Magnetic moments of AgMn2BiO4 (P4/nmm)

The starting structure is that of LiCu2BiO4 (P4/nmm), with Cu replaced by Mn, and Li replaced by Ag.

Method
VASP relaxed the atoms and the lattice in PBE+U, with PBE PAW potentials (O, Mn_pv, Ag, Bi), a 520 eV cutoff, Gaussian smearing of 0.05 eV, U = 3.9 eV on Mn d and 3×3×5 k-points along the computed cell's own vectors. r2SCAN was run once at that geometry, with no U, from the same starting spins. The spins are collinear and spin–orbit coupling is left out, so no moment has an orbital part. An atom's moment is the part within a sphere round it, so the atoms' moments needn't add up to the cell's. In a test, such moments on V to Ni lay typically 0.2 to 0.4 μB from measured ordered moments. In a test, a search of spin orders like the one below ended with antiparallel spins for three in four known antiferromagnets, and with parallel ones for seven in eight ferromagnets.

Computing times, on virtual CPUs of a shared Intel Xeon server
Method | k-points | Work | Runs | Total CPU time
PBE+U (VASP) | 3×3×5 | 1 cell of 16 atoms, relaxed | 8 | 44 min
r2SCAN (VASP) | 3×3×5 | 1 cell of 16 atoms, fixed geometry | 1 | 20 min
A total includes any relaxation, mostly from another method's geometry, and further runs for band edges, spin states, other properties or references, whose cells and meshes can differ.

The PBE+U formation energy is against the pure elements, each relaxed by the same method but with no U on Mn. It includes the fitted corrections of Wang et al. (2021) that the Materials Project uses: −0.687 eV for each O and −1.668 eV for each Mn. In a test on known compounds, such values lay typically 0.05 eV per atom from measured enthalpies, and over 0.18 in one case of ten. It doesn't show whether the crystal is stable against other compounds.

Structure
The crystal is tetragonal (P4/nmm). Its 16-atom cell in POSCAR format:
AgMn2BiO4
1.0
7.5451 0 0
0 7.5451 0
0 0 4.8158
O Mn Ag Bi
8 4 2 2
Direct
0.2433 0 0.8126
0 0.7567 0.1874
0.7567 0 0.8126
0.2567 0.5 0.1874
0 0.2433 0.1874
0.5 0.2567 0.8126
0.7433 0.5 0.1874
0.5 0.7433 0.8126
0.25 0.25 0
0.25 0.75 0
0.75 0.75 0
0.75 0.25 0
0 0 0.5
0.5 0.5 0.5
0 0.5 0.4054
0.5 0 0.5946

Spin moments in μB, in the same order of atoms:
PBE+U: 0.00 0.00 0.00 0.00 0.00 0.00 0.00 0.00 4.53 −4.53 4.53 −4.53 0.00 0.00 0.00 0.00
r2SCAN: 0.00 0.00 0.00 0.00 0.00 0.00 0.00 0.00 4.37 −4.37 4.37 −4.37 0.00 0.00 0.00 0.00

Results
Net spin moment of the 16-atom cell: PBE+U gives 0.00 μB, r2SCAN gives 0.00 μB
Formation energy: PBE+U gives −1.405 eV/atom
Volume: PBE+U gives 17.13 Å³ per atom

In PBE+U the state given has antiparallel spins that cancel, and a gap at the computed k-points. Its spins started with sizes of 5 μB on Mn. The crystal was first relaxed from a start with parallel spins, and two other patterns of signs were then tried at that geometry. The lower lay 27 meV per atom of Mn below the first state, so it was relaxed in its turn and is the one given. The first had parallel spins, with a net moment of 19.78 μB for this cell. An order that wasn't tried may lie lower. The relaxation kept the symmetry of the atoms and their starting spins. Any distortions of under 0.02 Å were then averaged out.